Ga5Al3N4Sb4 (R3m)

Ga5Al3N4Sb4 was built from Ga5Al3N4P4 (R3m; itself made from GaP by substitution) by replacing P by Sb.

How was it computed?
VASP relaxed the cell in r2SCAN, with PBE PAW potentials (N, Al, Ga_d, Sb), a 520 eV cutoff, Gaussian smearing of 0.1 eV. A copy was also relaxed with PBEsol (VASP).

Computing times, on virtual CPUs of a shared Intel Xeon server
Method | k-points | One run
r2SCAN (VASP) | 10×10×10 | 5.4 min on 16 CPUs
PBEsol (VASP) | 10×10×10 | 2.9 min on 12 CPUs
SCAN+rVV10 (VASP) | 10×10×10 | 6.1 min on 16 CPUs
One run is the wall time to compute the 16-atom cell from scratch, at fixed geometry with those k-points, plus any analysis of its bands, orbitals and charges, which differs between methods.

An atom moved by 1.9 Å as the cell relaxed, so its bonds may not be those that it was built with. The cell's proportions changed by 52% as it relaxed. A machine-learned potential finds that this structure, once disturbed, distorts and gains at least 64 meV per atom. The density of states is a broadened average over interpolated bands, and can be 20% or more from the value at the Fermi level itself.

Where are the atoms?
The crystal is trigonal (R3m). Its primitive cell in POSCAR format:
Ga5Al3N4Sb4
1.0
1.5865 2.7479 0
-1.5865 2.7479 0
0 -1.8319 32.7936
N Al Sb Ga
4 3 4 5
Direct
0.022 0.022 0.0659
0.382 0.382 0.146
0.3023 0.3023 0.907
0.6622 0.6622 0.9865
0.7214 0.7214 0.1642
0.1168 0.1168 0.3503
0.283 0.283 0.849
0.7492 0.7492 0.2477
0.1456 0.1456 0.4369
0.536 0.536 0.6081
0.9244 0.9244 0.7732
0.0021 0.0021 0.0063
0.362 0.362 0.086
0.5046 0.5046 0.5137
0.8942 0.8942 0.6825
0.6423 0.6423 0.9269

What does the calculation predict?
Property | Method and value
Formation energy (eV/atom) | r2SCAN gives −0.239, PBEsol gives −0.263
Volume per atom (Å³) | r2SCAN gives 17.87, PBEsol gives 17.36
Density of states within 0.4 eV of E_F (states/eV per atom) | r2SCAN gives 0.24, PBEsol gives 0.27

It has no band gap in r2SCAN, and the states at the Fermi level are mainly Sb p and Ga p.

What is known of its stability?
At 0 K, the machine-learned potential SevenNet-0 finds a vibration that is very soft or unstable.